Relaxed structures: Cu2O

Hydrostatic pressure was applied to Cu2O. The atoms and the lattice relaxed at each pressure.

Cu2O (Pn-3m), at 4 GPa, relaxed in r2SCAN (VASP):
{"group": "Pn-3m", "origin": 2, "cell": {"a": 4.216}, "sites": [["Cu", "4c", 0, 0, 0.5], ["O", "2a", 0.25, 0.25, 0.25]]}

Cu2O (Pn-3m), at 4 GPa, relaxed in PBEsol (VASP):
{"group": "Pn-3m", "origin": 2, "cell": {"a": 4.192}, "sites": [["Cu", "4c", 0, 0, 0.5], ["O", "2a", 0.25, 0.25, 0.25]]}

Cu2O (Pn-3m), at 8 GPa, relaxed in r2SCAN (VASP):
{"group": "Pn-3m", "origin": 2, "cell": {"a": 4.181}, "sites": [["Cu", "4c", 0, 0, 0.5], ["O", "2a", 0.25, 0.25, 0.25]]}

Cu2O (Pn-3m), at 8 GPa, relaxed in PBEsol (VASP):
{"group": "Pn-3m", "origin": 2, "cell": {"a": 4.156}, "sites": [["Cu", "4c", 0, 0, 0.5], ["O", "2a", 0.25, 0.25, 0.25]]}

Cu2O (Pn-3m), at 12 GPa, relaxed in r2SCAN (VASP):
{"group": "Pn-3m", "origin": 2, "cell": {"a": 4.147}, "sites": [["Cu", "4c", 0, 0, 0.5], ["O", "2a", 0.25, 0.25, 0.25]]}

Cu2O (Pn-3m), at 12 GPa, relaxed in PBEsol (VASP):
{"group": "Pn-3m", "origin": 2, "cell": {"a": 4.125}, "sites": [["Cu", "4c", 0, 0, 0.5], ["O", "2a", 0.25, 0.25, 0.25]]}

Cu2O (Pn-3m), at 16 GPa, relaxed in r2SCAN (VASP):
{"group": "Pn-3m", "origin": 2, "cell": {"a": 4.118}, "sites": [["Cu", "4c", 0, 0, 0.5], ["O", "2a", 0.25, 0.25, 0.25]]}

Cu2O (Pn-3m), at 16 GPa, relaxed in PBEsol (VASP):
{"group": "Pn-3m", "origin": 2, "cell": {"a": 4.096}, "sites": [["Cu", "4c", 0, 0, 0.5], ["O", "2a", 0.25, 0.25, 0.25]]}
